Relaxed structures: InGa3PAs3

In InGa3PAs3, every As atom was replaced by Sb or Bi. Each began in the structure of InGa3PAs3, and the atoms and the lattice relaxed within its symmetry.

InGa3PAs3 (P3m1), relaxed in r2SCAN+SOC:
{"group": "P3m1", "cell": {"a": 4.03, "c": 13.359}, "sites": [["As", "1a", 0, 0, 0.9332], ["As", "1c", "2/3", "1/3", 0.1772], ["As", "1c", "2/3", "1/3", 0.6874], ["Ga", "1a", 0, 0, 0.7487], ["Ga", "1c", "2/3", "1/3", 0.5026], ["Ga", "1c", "2/3", "1/3", 0.9942], ["In", "1a", 0, 0, 0.2566], ["P", "1a", 0, 0, 0.448]]}

InGa3PSb3 (P3m1), relaxed in PBEsol:
{"group": "P3m1", "cell": {"a": 4.262, "c": 14.133}, "sites": [["Ga", "1a", 0, 0, 0.7449], ["Ga", "1c", "2/3", "1/3", 0.4914], ["Ga", "1c", "2/3", "1/3", 0.9974], ["In", "1a", 0, 0, 0.2688], ["P", "1a", 0, 0, 0.4485], ["Sb", "1a", 0, 0, 0.9328], ["Sb", "1c", "2/3", "1/3", 0.1837], ["Sb", "1c", "2/3", "1/3", 0.6806]]}

InGa3PSb3 (P3m1), relaxed in r2SCAN+SOC:
{"group": "P3m1", "cell": {"a": 4.281, "c": 14.193}, "sites": [["Ga", "1a", 0, 0, 0.7454], ["Ga", "1c", "2/3", "1/3", 0.4925], ["Ga", "1c", "2/3", "1/3", 0.9975], ["In", "1a", 0, 0, 0.2674], ["P", "1a", 0, 0, 0.4474], ["Sb", "1a", 0, 0, 0.9331], ["Sb", "1c", "2/3", "1/3", 0.1835], ["Sb", "1c", "2/3", "1/3", 0.6812]]}

InGa3PSb3 (P3m1), relaxed in HSE06:
{"group": "P3m1", "cell": {"a": 4.285, "c": 14.187}, "sites": [["Ga", "1a", 0, 0, 0.7456], ["Ga", "1c", "2/3", "1/3", 0.4928], ["Ga", "1c", "2/3", "1/3", 0.9977], ["In", "1a", 0, 0, 0.2665], ["P", "1a", 0, 0, 0.4466], ["Sb", "1a", 0, 0, 0.9334], ["Sb", "1c", "2/3", "1/3", 0.184], ["Sb", "1c", "2/3", "1/3", 0.6814]]}

InGa3PBi3 (P3m1), relaxed in PBEsol:
{"group": "P3m1", "cell": {"a": 4.366, "c": 14.552}, "sites": [["Bi", "1a", 0, 0, 0.9322], ["Bi", "1c", "2/3", "1/3", 0.186], ["Bi", "1c", "2/3", "1/3", 0.6772], ["Ga", "1a", 0, 0, 0.7432], ["Ga", "1c", "2/3", "1/3", 0.4871], ["Ga", "1c", "2/3", "1/3", 0.999], ["In", "1a", 0, 0, 0.2743], ["P", "1a", 0, 0, 0.449]]}

InGa3PBi3 (P3m1), relaxed in r2SCAN+SOC:
{"group": "P3m1", "cell": {"a": 4.397, "c": 14.624}, "sites": [["Bi", "1a", 0, 0, 0.9323], ["Bi", "1c", "2/3", "1/3", 0.1862], ["Bi", "1c", "2/3", "1/3", 0.6773], ["Ga", "1a", 0, 0, 0.743], ["Ga", "1c", "2/3", "1/3", 0.4869], ["Ga", "1c", "2/3", "1/3", 0.9992], ["In", "1a", 0, 0, 0.274], ["P", "1a", 0, 0, 0.449]]}

InGa3PBi3 (P3m1), relaxed in HSE06:
{"group": "P3m1", "cell": {"a": 4.39, "c": 14.589}, "sites": [["Bi", "1a", 0, 0, 0.9328], ["Bi", "1c", "2/3", "1/3", 0.1864], ["Bi", "1c", "2/3", "1/3", 0.6779], ["Ga", "1a", 0, 0, 0.7434], ["Ga", "1c", "2/3", "1/3", 0.4876], ["Ga", "1c", "2/3", "1/3", 0.9991], ["In", "1a", 0, 0, 0.2729], ["P", "1a", 0, 0, 0.4479]]}

InGa3PSb3 (P3m1), held on the lattice of InGa3PAs3, relaxed in r2SCAN:
{"group": "P3m1", "cell": {"a": 4.03, "c": 13.356}, "sites": [["Ga", "1a", 0, 0, 0.7447], ["Ga", "1c", "2/3", "1/3", 0.4907], ["Ga", "1c", "2/3", "1/3", 0.9963], ["In", "1a", 0, 0, 0.2714], ["P", "1a", 0, 0, 0.4523], ["Sb", "1a", 0, 0, 0.9315], ["Sb", "1c", "2/3", "1/3", 0.1816], ["Sb", "1c", "2/3", "1/3", 0.6795]]}

InGa3PSb3 (P3m1), held on the lattice of InGa3PAs3, relaxed in PBEsol:
{"group": "P3m1", "cell": {"a": 4.021, "c": 13.323}, "sites": [["Ga", "1a", 0, 0, 0.7437], ["Ga", "1c", "2/3", "1/3", 0.489], ["Ga", "1c", "2/3", "1/3", 0.9964], ["In", "1a", 0, 0, 0.2735], ["P", "1a", 0, 0, 0.4543], ["Sb", "1a", 0, 0, 0.9309], ["Sb", "1c", "2/3", "1/3", 0.1819], ["Sb", "1c", "2/3", "1/3", 0.6783]]}

InGa3PSb3 (P3m1), held on the lattice of InGa3PAs3, relaxed in r2SCAN+SOC:
{"group": "P3m1", "cell": {"a": 4.03, "c": 13.355}, "sites": [["Ga", "1a", 0, 0, 0.7446], ["Ga", "1c", "2/3", "1/3", 0.4906], ["Ga", "1c", "2/3", "1/3", 0.9963], ["In", "1a", 0, 0, 0.2716], ["P", "1a", 0, 0, 0.4524], ["Sb", "1a", 0, 0, 0.9315], ["Sb", "1c", "2/3", "1/3", 0.1816], ["Sb", "1c", "2/3", "1/3", 0.6794]]}

InGa3PSb3 (P3m1), held on the lattice of InGa3PAs3, relaxed in HSE06:
{"group": "P3m1", "cell": {"a": 4.04, "c": 13.366}, "sites": [["Ga", "1a", 0, 0, 0.7449], ["Ga", "1c", "2/3", "1/3", 0.4908], ["Ga", "1c", "2/3", "1/3", 0.9966], ["In", "1a", 0, 0, 0.2703], ["P", "1a", 0, 0, 0.4515], ["Sb", "1a", 0, 0, 0.932], ["Sb", "1c", "2/3", "1/3", 0.1822], ["Sb", "1c", "2/3", "1/3", 0.6797]]}
